Relaxed structures: AlB3N4

Hydrostatic pressure was applied to AlB3N4. The atoms and the lattice relaxed at each pressure.

AlB3N4 (P-6m2), at 0.5 GPa, relaxed in PBE+D3(BJ) (GPAW) (doubtful):
{"group": "P-6m2", "cell": {"a": 2.708, "c": 13.197}, "sites": [["Al", "1a", 0, 0, 0], ["B", "1b", 0, 0, 0.5], ["B", "2g", 0, 0, 0.2513], ["N", "1c", "1/3", "2/3", 0], ["N", "1d", "1/3", "2/3", 0.5], ["N", "2i", "2/3", "1/3", 0.2514]]}

AlB3N4 (P-6m2), at 1 GPa, relaxed in PBE+D3(BJ) (GPAW) (doubtful):
{"group": "P-6m2", "cell": {"a": 2.706, "c": 13.012}, "sites": [["Al", "1a", 0, 0, 0], ["B", "1b", 0, 0, 0.5], ["B", "2g", 0, 0, 0.2518], ["N", "1c", "1/3", "2/3", 0], ["N", "1d", "1/3", "2/3", 0.5], ["N", "2i", "2/3", "1/3", 0.2519]]}

AlB3N4 (P-6m2), at 1.5 GPa, relaxed in PBE+D3(BJ) (GPAW) (doubtful):
{"group": "P-6m2", "cell": {"a": 2.705, "c": 12.854}, "sites": [["Al", "1a", 0, 0, 0], ["B", "1b", 0, 0, 0.5], ["B", "2g", 0, 0, 0.2521], ["N", "1c", "1/3", "2/3", 0], ["N", "1d", "1/3", "2/3", 0.5], ["N", "2i", "2/3", "1/3", 0.2522]]}
